Relaxed structures: MoP

In MoP, every Mo atom was replaced by Nb, Ta or W. Each began in the structure of MoP, and the atoms and the lattice relaxed within its symmetry.

MoP (P-6m2), relaxed in rSCAN (GPAW):
{"group": "P-6m2", "cell": {"a": 3.235, "c": 3.179}, "sites": [["Mo", "1e", "2/3", "1/3", 0], ["P", "1b", 0, 0, 0.5]]}

NbP (P-6m2), relaxed in r2SCAN (VASP):
{"group": "P-6m2", "cell": {"a": 3.332, "c": 3.323}, "sites": [["Nb", "1e", "2/3", "1/3", 0], ["P", "1b", 0, 0, 0.5]]}

NbP (P-6m2), relaxed in rSCAN (GPAW):
{"group": "P-6m2", "cell": {"a": 3.329, "c": 3.32}, "sites": [["Nb", "1e", "2/3", "1/3", 0], ["P", "1b", 0, 0, 0.5]]}

TaP (P-6m2), relaxed in rSCAN (GPAW):
{"group": "P-6m2", "cell": {"a": 3.315, "c": 3.315}, "sites": [["P", "1b", 0, 0, 0.5], ["Ta", "1e", "2/3", "1/3", 0]]}

WP (P-6m2), relaxed in rSCAN (GPAW):
{"group": "P-6m2", "cell": {"a": 3.234, "c": 3.193}, "sites": [["P", "1b", 0, 0, 0.5], ["W", "1e", "2/3", "1/3", 0]]}

TaP (P-6m2), held on the lattice of MoP, relaxed in r2SCAN (VASP):
{"group": "P-6m2", "cell": {"a": 3.237, "c": 3.181}, "sites": [["P", "1b", 0, 0, 0.5], ["Ta", "1e", "2/3", "1/3", 0]]}

TaP (P-6m2), held on the lattice of MoP, relaxed in rSCAN (GPAW):
{"group": "P-6m2", "cell": {"a": 3.235, "c": 3.179}, "sites": [["P", "1b", 0, 0, 0.5], ["Ta", "1e", "2/3", "1/3", 0]]}
